Crystal record: Sc3YGa2N6 (Cm)

This crystal was derived from Sc3InAl2N6 (Cm; itself made from AlN by substitution) by replacing In by Y, then replacing Al by Ga.

How was it computed?
Structure relaxed by PBEsol in the program VASP. Relaxed separately: the machine-learned potential MACE-MPA-0.

Computing times, on virtual CPUs of a shared server
Method | k-points | Work | Runs | Total CPU time
PBEsol (VASP) | 7×7×3 | 4 cells of 12 atoms, relaxed | 33 | 80 min
MACE-MPA-0 | n/a | 4 cells of 12 atoms, relaxed, some with phonons and elastic constants | 239 | 3.5 min
This crystal was computed as one of a series. A total includes any relaxation, mostly from another method's geometry, and further runs for band edges, spin states, other properties or references, whose cells and meshes can differ.

What does the calculation predict?
Property | PBEsol | MACE-MPA-0
Band gap (eV) | 1.94 | n/a
Formation energy (eV/atom) | −1.327 | −1.238
Volume per atom (Å³) | 13.39 | 13.88
Bulk modulus (GPa) | n/a | 112
Harmonic-mean electron mass (m_e) | 0.299 | n/a
Harmonic-mean hole mass (m_e) | 0.85 | n/a

In PBEsol the gap is direct; the valence edge is mainly N p.

What is known of its stability?
At 0 K, MACE-MPA-0 finds no imaginary vibration in a supercell of 48 atoms.

Where are the atoms?
The crystal is monoclinic (Cm). Its primitive cell in POSCAR format:
Sc3YGa2N6
1.0
0 -3.4872 0
-5.8414 1.7436 -0.3894
1.3989 0 -7.7977
N Ga Sc Y
6 2 3 1
Direct
0.4143 0.8286 0.9314
0.7003 0.4006 0.9659
0.0662 0.1324 0.2529
0.3243 0.6487 0.2896
0.7581 0.5162 0.5873
0.0442 0.0884 0.6589
0.2757 0.5515 0.0515
0.6237 0.2473 0.7332
0.8887 0.7773 0.7978
0.5553 0.1106 0.113
0.1937 0.3874 0.4575
0.9156 0.8311 0.4011

Y has 5 N at 2.18 to 2.49 Å; Ga has 4 N at 1.91 to 2.05 Å.